Relaxed structures: BiAlO3

In BiAlO3, one Al atom in 8 was replaced by Fe or Cu. All runs used one cell of 40 atoms, in which the atoms and the lattice relaxed.

Fe substituting for Al in BiAlO3 (R3c), 1 in 8, spin-polarized, relaxed in r2SCAN (VASP):
{"group": "R3", "cell": {"a": 10.799, "c": 13.401}, "sites": [["Al", "3a", 0, 0, 0.2788], ["Al", "9b", 0.0003, 0.5004, 0.2784], ["Al", "9b", 0.1668, 0.833, 0.1118], ["Bi", "3a", 0, 0, 0.0022], ["Bi", "3a", 0, 0, 0.5031], ["Bi", "9b", 0.0021, 0.5011, 0.003], ["Bi", "9b", 0.168, 0.8318, 0.8369], ["Fe", "3a", 0, 0, 0.7745], ["O", "9b", 0.0636, 0.391, 0.7095], ["O", "9b", 0.0648, 0.6716, 0.2058], ["O", "9b", 0.0654, 0.886, 0.7045], ["O", "9b", 0.0662, 0.1717, 0.2075], ["O", "9b", 0.1074, 0.67, 0.7066], ["O", "9b", 0.1085, 0.4346, 0.2088], ["O", "9b", 0.161, 0.0988, 0.3738], ["O", "9b", 0.165, 0.0566, 0.8768]]}

Fe substituting for Al in BiAlO3 (R3c), 1 in 8, spin-polarized, relaxed in PBEsol (VASP):
{"group": "R3", "cell": {"a": 10.784, "c": 13.317}, "sites": [["Al", "3a", 0, 0, 0.2786], ["Al", "9b", 0.1666, 0.8332, 0.6121], ["Al", "9b", 0.1668, 0.3335, 0.1121], ["Bi", "3a", 0, 0, 0.0046], ["Bi", "3a", 0, 0, 0.506], ["Bi", "9b", 0.0029, 0.5016, 0.0062], ["Bi", "9b", 0.1674, 0.8317, 0.84], ["Fe", "3a", 0, 0, 0.774], ["O", "9b", 0.0601, 0.3868, 0.7089], ["O", "9b", 0.0609, 0.8817, 0.7043], ["O", "9b", 0.0612, 0.6706, 0.2041], ["O", "9b", 0.0637, 0.1719, 0.2062], ["O", "9b", 0.1102, 0.6693, 0.7046], ["O", "9b", 0.1123, 0.4381, 0.2085], ["O", "9b", 0.1613, 0.1011, 0.3725], ["O", "9b", 0.165, 0.0518, 0.8757]]}

Cu substituting for Al in BiAlO3 (R3c), 1 in 8, spin-polarized, relaxed in r2SCAN (VASP):
{"group": "R3", "cell": {"a": 10.78, "c": 13.345}, "sites": [["Al", "3a", 0, 0, 0.2778], ["Al", "9b", 0, 0.4996, 0.7783], ["Al", "9b", 0.0009, 0.5003, 0.2784], ["Bi", "3a", 0, 0, 0.0042], ["Bi", "3a", 0, 0, 0.5035], ["Bi", "9b", 0.0017, 0.5015, 0.0042], ["Bi", "9b", 0.1658, 0.831, 0.8379], ["Cu", "3a", 0, 0, 0.7791], ["O", "9b", 0.0601, 0.8818, 0.7066], ["O", "9b", 0.0645, 0.6698, 0.2045], ["O", "9b", 0.0646, 0.3905, 0.709], ["O", "9b", 0.0687, 0.1721, 0.2061], ["O", "9b", 0.1066, 0.6695, 0.7042], ["O", "9b", 0.1088, 0.4346, 0.2091], ["O", "9b", 0.1614, 0.0973, 0.3732], ["O", "9b", 0.1633, 0.0517, 0.8765]]}

Cu substituting for Al in BiAlO3 (R3c), 1 in 8, spin-polarized, relaxed in PBEsol (VASP):
{"group": "R3", "cell": {"a": 10.77, "c": 13.267}, "sites": [["Al", "3a", 0, 0, 0.2775], ["Al", "9b", 0.001, 0.5002, 0.2787], ["Al", "9b", 0.1662, 0.3333, 0.1118], ["Bi", "3a", 0, 0, 0.0064], ["Bi", "3a", 0, 0, 0.5062], ["Bi", "9b", 0.0028, 0.5019, 0.0072], ["Bi", "9b", 0.165, 0.83, 0.8408], ["Cu", "3a", 0, 0, 0.7791], ["O", "9b", 0.056, 0.8771, 0.7066], ["O", "9b", 0.0615, 0.3868, 0.7084], ["O", "9b", 0.0615, 0.6688, 0.2027], ["O", "9b", 0.0666, 0.1721, 0.2048], ["O", "9b", 0.109, 0.6686, 0.7023], ["O", "9b", 0.1124, 0.4379, 0.2087], ["O", "9b", 0.1616, 0.0994, 0.3719], ["O", "9b", 0.1633, 0.0472, 0.876]]}
